Relaxed structures: BaTiO3

Superlattices of BaTiO3 and SrTiO3 were built with (110) interfaces. Each has n planes of Ba and then n of Sr, and n was varied. Each stands free: its atoms and lattice relaxed, so the two kinds of layer share one in-plane lattice. The two pure crystals are given unstrained, in the same structure.

BaSrTi2O6 (P4/mmm), 1 + 1 superlattice, unstable to distortion according to a learned potential, relaxed in r2SCAN:
{"group": "P4/mmm", "cell": {"a": 5.591, "c": 3.947}, "sites": [["Ba", "1b", 0, 0, 0.5], ["O", "2e", 0, 0.5, 0.5], ["O", "4j", 0.2539, 0.2539, 0], ["Sr", "1d", 0.5, 0.5, 0.5], ["Ti", "2f", 0, 0.5, 0]]}

BaSrTi2O6 (P4/mmm), 1 + 1 superlattice, unstable to distortion according to a learned potential, relaxed in PBEsol:
{"group": "P4/mmm", "cell": {"a": 5.562, "c": 3.928}, "sites": [["Ba", "1b", 0, 0, 0.5], ["O", "2e", 0, 0.5, 0.5], ["O", "4j", 0.2536, 0.2536, 0], ["Sr", "1d", 0.5, 0.5, 0.5], ["Ti", "2f", 0, 0.5, 0]]}

BaSrTi2O6 (Pmma), 2 + 2 superlattice, unstable to distortion according to a learned potential, relaxed in r2SCAN:
{"group": "Pmma", "cell": {"a": 5.593, "b": 3.951, "c": 11.165}, "sites": [["Ba", "2f", 0.25, 0.5, 0.1259], ["O", "2a", 0, 0, 0], ["O", "2c", 0, 0, 0.5], ["O", "2f", 0.25, 0.5, 0.3805], ["O", "2f", 0.25, 0.5, 0.8696], ["O", "4i", 0.0037, 0, 0.7459], ["Sr", "2f", 0.25, 0.5, 0.6242], ["Ti", "2e", 0.25, 0, 0.3782], ["Ti", "2e", 0.25, 0, 0.8717]]}

BaSrTi2O6 (Pmma), 2 + 2 superlattice, unstable to distortion according to a learned potential, relaxed in PBEsol:
{"group": "Pmma", "cell": {"a": 5.564, "b": 3.931, "c": 11.108}, "sites": [["Ba", "2f", 0.25, 0.5, 0.1259], ["O", "2a", 0, 0, 0], ["O", "2c", 0, 0, 0.5], ["O", "2f", 0.25, 0.5, 0.3802], ["O", "2f", 0.25, 0.5, 0.87], ["O", "4i", 0.0034, 0, 0.7462], ["Sr", "2f", 0.25, 0.5, 0.6241], ["Ti", "2e", 0.25, 0, 0.3779], ["Ti", "2e", 0.25, 0, 0.872]]}
